V2Mo4FeNi6 (R-3m)

The starting structure is that of Fe7Mo6 (R-3m), with the Fe on one of its sites replaced by Ni, and the Mo on one of its sites replaced by V.

VASP relaxed the atoms and the lattice in PBE, with PBE PAW potentials (V_pv, Fe_pv, Ni_pv, Mo_pv), a 520 eV cutoff, Gaussian smearing of 0.1 eV and 6×6×6 k-points along the computed cell's own vectors. The spins are collinear and spin–orbit coupling is left out, so no moment has an orbital part. An atom's moment is the part within a sphere round it, so the atoms' moments needn't add up to the cell's. In a test, such moments on V to Ni lay typically 0.2 to 0.4 μB from measured ordered moments. In a test, a search of spin orders like the one below ended with antiparallel spins for three in four known antiferromagnets, and with parallel ones for seven in eight ferromagnets.

Computing times, on virtual CPUs of a shared Intel Xeon server
Method | k-points | Work | Runs | Total CPU time
PBE (VASP) | 6×6×6 | 1 cell of 26 atoms, relaxed | 9 | 25 h
A total includes any relaxation, mostly from another method's geometry, and further runs for band edges, spin states, other properties or references, whose cells and meshes can differ.

The PBE formation energy is against the pure elements, each relaxed by the same method, and has no fitted corrections. In a test on known compounds, such values lay typically 0.05 eV per atom from measured enthalpies, and over 0.18 in one case of ten. It doesn't show whether the crystal is stable against other compounds.

The crystal is trigonal (R-3m). Its 26-atom cell in extended XYZ format, in Å:
26
Lattice="-4.7252 0 0 2.3626 -4.0921 0 0 2.7281 17.0004" pbc="T T T"
V 0 0 4.239
V 0 -2.728 4.261
V -2.363 1.364 12.739
V -2.363 -1.364 12.761
Fe 0 0 0
Fe -2.363 1.364 8.5
Ni -3.55 0.678 6.502
Ni 0 -1.357 6.502
Ni 0 -1.371 1.998
Ni 1.175 -3.406 1.998
Ni -1.175 0.678 6.502
Ni -1.175 -3.406 1.998
Ni -1.188 2.042 15.002
Ni -2.363 0.007 15.002
Ni -2.363 -0.007 10.498
Ni -1.188 -2.042 10.498
Ni -3.538 2.042 15.002
Ni 1.188 -2.042 10.498
Mo -2.363 -1.364 0.366
Mo -2.363 -1.364 5.43
Mo -2.363 -1.364 8.134
Mo -2.363 -1.364 3.07
Mo 0 0 8.866
Mo 0 0 13.93
Mo 0 0 16.635
Mo 0 0 11.57

Spin moments in μB, in the same order of atoms:
PBE: −0.19 0.19 0.19 −0.19 2.32 −2.32 −0.09 −0.09 0.09 0.09 −0.09 0.09 0.09 0.09 −0.09 −0.09 0.09 −0.09 −0.02 −0.05 0.02 0.05 0.02 0.05 −0.02 −0.05

Property | Method and value
Net spin moment of the 26-atom cell | PBE gives 0.00 μB
Formation energy | PBE gives −0.062 eV/atom
Volume | PBE gives 12.64 Å³ per atom

In PBE the state given has antiparallel spins that cancel, and no gap or one of under 0.1 eV. Its spins started with sizes of 3 μB on Fe. The cell was doubled to hold this order. The crystal was first relaxed from a start with parallel spins, and two other patterns of signs were then tried at that geometry. The lower lay 7 meV per atom of Fe below the first state, so it was relaxed in its turn and is the one given. The first had parallel spins, with a net moment of 6.06 μB for this cell. So small a difference leaves the true order open. The relaxation kept the symmetry of the atoms and their starting spins. Any distortions of under 0.02 Å were then averaged out.